Computed properties of SrHfFe4Ge4 (C2/m)

The starting structure is that of CeMn2Ge2 (I4/mmm), with Ce replaced by equal parts of Sr and Hf and Mn replaced by Fe in one ordered arrangement.

The geometry is from PBEsol (VASP, 500 eV cutoff) under symmetry constraints. Single-point runs followed with SCAN (VASP).

Computing times, on virtual CPUs of a shared Intel Xeon server
Method | k-points | One run
PBEsol (VASP) | 9×9×5 | 3.6 min on 16 CPUs
SCAN (VASP) | 9×9×5 | 12 min on 16 CPUs
One run is the wall time to compute the 10-atom cell from scratch, at fixed geometry with those k-points, plus any analysis of its bands, orbitals and charges, which differs between methods.

The density of states is a broadened average over interpolated bands, and can be 20% or more from the value at the Fermi level itself. The spins were started parallel, and another order may lie lower.

The crystal is monoclinic (C2/m). Its primitive cell in extended XYZ format, in Å:
10
Lattice="5.5292 -2.0257 0.0131 5.5292 2.0257 0.0131 -2.8333 0 7.0619" pbc="T T T"
Fe 1.471 0 2.738
Fe 7.74 0 1.541
Fe 0.485 0 5.547
Fe 6.754 0 4.35
Ge 5.581 0 2.339
Ge 3.31 0 1.077
Ge 4.915 0 6.011
Ge 2.644 0 4.75
Sr 0 0 0
Hf -1.417 0 3.531

Property | Method and value
Formation energy (eV/atom) | PBEsol gives −0.312
Spin moment per atom (μB) | PBEsol gives 0.67, SCAN gives 0.88
Volume per atom (Å³) | PBEsol gives 15.83
Density of states at E_F (states/eV per atom) | PBEsol gives 0.65, SCAN gives 0.54

It has no band gap in PBEsol, and the states at the Fermi level are mainly Fe d. Local-orbital PBEsol in the program CP2K has no result, as it didn't converge within the allowed steps. The machine-learned potential MACE-MPA-0 has no result, as it relaxes the crystal to another structure.